Relaxed structures: NaScPb2O6

One point defect at a time was put into NaScPb2O6: O vacancy (site 1 of 2); Pb vacancy (site 1 of 2); Sc interstitial. The perfect cell has 30 atoms. Its lattice was held, and the atoms relaxed.

A neutral O vacancy (site 1 of 2) in NaScPb2O6 (R3), 30-atom cell, relaxed in r2SCAN:
29
Lattice="-2.7933 4.8381 0 2.7933 4.8381 0 0 0 -14.7446" pbc="T T T"
O 0.855 1.904 -13.926
O -1.583 3.085 -13.911
O 0.673 4.587 -13.904
Pb -0.025 6.404 -13.107
Sc -0.019 3.164 -12.46
O -0.849 4.874 -11.586
O 1.722 6.395 -11.584
O -0.909 7.891 -11.583
Pb -0.002 9.602 -10.713
Na 0.024 6.355 -9.908
O 0.703 1.378 -9.141
O -1.968 3.47 -9.085
O 1.266 4.64 -8.87
Pb -0.082 3.178 -8.225
Sc -2.627 4.942 -7.612
O -0.382 1.755 -6.66
O -0.863 4.545 -6.732
Pb -0.036 6.6 -5.8
Na -0.092 3.298 -4.791
O 0.892 5.279 -4.209
O -1.607 6.405 -4.043
O 0.64 7.992 -3.993
Pb -0.046 0.099 -3.184
Sc -0.052 6.518 -2.661
O 1.883 3.361 -1.729
O -1.046 4.908 -1.712
O 1.842 6.356 -1.71
Pb -0.037 3.249 -0.831
Na 2.768 4.824 -0.025

A neutral O vacancy (site 1 of 2) in NaScPb2O6 (R3), 30-atom cell, relaxed in PBEsol:
29
Lattice="-2.7959 4.8426 0 2.7959 4.8426 0 0 0 -14.7429" pbc="T T T"
O 0.846 1.912 -13.922
O -1.576 3.092 -13.905
O 0.671 4.581 -13.899
Pb -0.026 6.411 -13.108
Sc -0.021 3.167 -12.458
O -0.846 4.875 -11.587
O 1.722 6.41 -11.584
O -0.918 7.895 -11.586
Pb -0.004 9.61 -10.717
Na 0.025 6.362 -9.897
O 0.703 1.38 -9.138
O -1.978 3.482 -9.075
O 1.277 4.649 -8.866
Pb -0.082 3.184 -8.223
Sc -2.629 4.955 -7.614
O -0.377 1.758 -6.654
O -0.871 4.554 -6.735
Pb -0.027 6.597 -5.804
Na -0.09 3.301 -4.773
O 0.889 5.284 -4.2
O -1.598 6.408 -4.05
O 0.633 7.987 -4.002
Pb -0.042 0.097 -3.186
Sc -0.05 6.522 -2.664
O 1.893 3.358 -1.736
O -1.046 4.919 -1.72
O 1.835 6.36 -1.713
Pb -0.036 3.251 -0.838
Na 2.77 4.827 -0.017

A neutral Pb vacancy (site 1 of 2) in NaScPb2O6 (R3), 30-atom cell, spin-polarized, relaxed in r2SCAN:
29
Lattice="-2.7933 4.8381 0 2.7933 4.8381 0 0 0 -14.7446" pbc="T T T"
O 0.836 1.884 -13.824
O -1.579 3.172 -13.824
O 0.743 4.62 -13.824
Pb 0 6.451 -13.082
Sc 0 3.225 -12.375
O -0.838 4.941 -11.536
O 1.726 6.48 -11.536
O -0.888 7.931 -11.536
Pb 0 0 -10.712
Na 0 6.451 -9.909
O 0.703 1.397 -9.048
O -1.935 3.531 -9.048
O 1.232 4.748 -9.048
Pb 0 3.225 -8.266
Sc 0 0 -7.601
O -0.812 1.727 -6.745
O 1.703 3.271 -6.745
O -0.892 4.677 -6.745
Pb 0 6.451 -6.04
Na 0 3.225 -4.869
O 0.725 5.369 -4.225
O -1.299 6.364 -4.225
O 0.574 7.619 -4.225
Sc 0 6.451 -2.485
O -0.88 4.904 -1.575
O 1.779 6.462 -1.575
O -0.899 7.986 -1.575
Pb 0 3.225 -0.696
Na 0 0 -0.257

A neutral Pb vacancy (site 1 of 2) in NaScPb2O6 (R3), 30-atom cell, spin-polarized, relaxed in PBEsol:
29
Lattice="-2.7959 4.8426 0 2.7959 4.8426 0 0 0 -14.7429" pbc="T T T"
O 0.829 1.892 -13.821
O -1.572 3.179 -13.821
O 0.743 4.614 -13.821
Pb 0 6.457 -13.081
Sc 0 3.228 -12.373
O -0.833 4.943 -11.542
O 1.728 6.492 -11.542
O -0.895 7.936 -11.542
Pb 0 0 -10.712
Na 0 6.457 -9.897
O 0.7 1.39 -9.045
O -1.942 3.542 -9.045
O 1.243 4.754 -9.045
Pb 0 3.228 -8.262
Sc 0 0 -7.596
O -0.807 1.725 -6.746
O 1.706 3.281 -6.746
O -0.899 4.68 -6.746
Pb 0 6.457 -6.032
Na 0 3.228 -4.856
O 0.707 5.38 -4.213
O -1.286 6.383 -4.213
O 0.579 7.607 -4.213
Sc 0 6.457 -2.487
O -0.876 4.911 -1.585
O 1.776 6.471 -1.585
O -0.901 7.988 -1.585
Pb 0 3.228 -0.705
Na 0 0 -0.269

A neutral Sc interstitial in NaScPb2O6 (R3), 30-atom cell, relaxed in r2SCAN:
31
Lattice="-2.7933 4.8381 0 2.7933 4.8381 0 0 0 -14.7446" pbc="T T T"
O 0.947 1.858 -14.11
O -1.658 3.089 -14.11
O 0.711 4.73 -14.11
Pb 0 6.451 -13.031
Sc 0 3.225 -12.926
O -1.168 2.117 -11.546
O 1.544 2.768 -11.546
O -0.376 4.791 -11.546
Pb 0 0 -11.052
Sc 0 3.225 -10.206
Na 0 6.451 -9.703
O 0.517 1.62 -8.993
O -1.649 3.58 -8.993
O 1.132 4.476 -8.993
Sc 0 0 -7.787
Pb 0 3.225 -7.447
O -0.854 1.51 -6.533
O 1.913 3.344 -6.533
O -1.059 4.823 -6.533
Pb 0 6.451 -5.614
Na 0 3.225 -4.463
O 0.853 5.157 -4.069
O -1.547 6.359 -4.069
O 0.694 7.836 -4.069
Pb 0 0 -3.331
Sc 0 6.451 -2.55
O -1.08 4.844 -1.865
O 1.932 6.319 -1.865
O -0.852 8.19 -1.865
Pb 0 3.225 -1.015
Na 0 0 -0.207

A neutral Sc interstitial in NaScPb2O6 (R3), 30-atom cell, relaxed in PBEsol:
31
Lattice="-2.7959 4.8426 0 2.7959 4.8426 0 0 0 -14.7429" pbc="T T T"
O 0.947 1.865 -14.105
O -1.654 3.089 -14.105
O 0.707 4.73 -14.105
Pb 0 6.457 -13.021
Sc 0 3.228 -12.924
O -1.158 2.114 -11.544
O 1.545 2.783 -11.544
O -0.386 4.789 -11.544
Pb 0 0 -11.041
Sc 0 3.228 -10.204
Na 0 6.457 -9.683
O 0.503 1.617 -9.005
O -1.647 3.598 -9.005
O 1.144 4.47 -9.005
Sc 0 0 -7.802
Pb 0 3.228 -7.444
O -0.85 1.498 -6.541
O 1.924 3.358 -6.541
O -1.074 4.83 -6.541
Pb 0 6.457 -5.625
Na 0 3.228 -4.425
O 0.849 5.171 -4.066
O -1.538 6.365 -4.066
O 0.689 7.835 -4.066
Pb 0 0 -3.334
Sc 0 6.457 -2.55
O -1.078 4.852 -1.87
O 1.929 6.325 -1.87
O -0.851 8.193 -1.87
Pb 0 3.228 -1.013
Na 0 0 -0.194
